Relaxed structures: Ta2CS

Biaxial strain was applied to Ta2CS in the (10-10) plane. Positive strain is tensile. Indices refer to the conventional cell of the ordered crystal (R-3m). The atoms and the rest of the lattice relaxed, so that the only stress is the imposed one.

Ta2CS (R-3m), -1.2% biaxial strain in the (10-10) plane, relaxed in PBEsol:
{"group": "C2/m", "cell": {"a": 5.654, "b": 3.194, "c": 6.166, "beta": 107.53}, "sites": [["C", "2d", 0, 0.5, 0.5], ["S", "2a", 0, 0, 0], ["Ta", "4i", 0.2292, 0, 0.6861]]}

Ta2CS (R-3m), -2.4% biaxial strain in the (10-10) plane, relaxed in PBEsol:
{"group": "C2/m", "cell": {"a": 5.714, "b": 3.156, "c": 6.093, "beta": 107.59}, "sites": [["C", "2d", 0, 0.5, 0.5], ["S", "2a", 0, 0, 0], ["Ta", "4i", 0.2295, 0, 0.6868]]}

Ta2CS (R-3m), -3.6% biaxial strain in the (10-10) plane, relaxed in PBEsol:
{"group": "C2/m", "cell": {"a": 5.78, "b": 3.117, "c": 6.018, "beta": 107.62}, "sites": [["C", "2d", 0, 0.5, 0.5], ["S", "2a", 0, 0, 0], ["Ta", "4i", 0.2297, 0, 0.6875]]}

Ta2CS (R-3m), -3.6% biaxial strain in the (10-10) plane, other dimensions held, relaxed in PBEsol:
{"group": "C2/m", "cell": {"a": 5.6, "b": 3.117, "c": 6.034, "beta": 108.02}, "sites": [["C", "2d", 0, 0.5, 0.5], ["S", "2a", 0, 0, 0], ["Ta", "4i", 0.2313, 0, 0.6892]]}
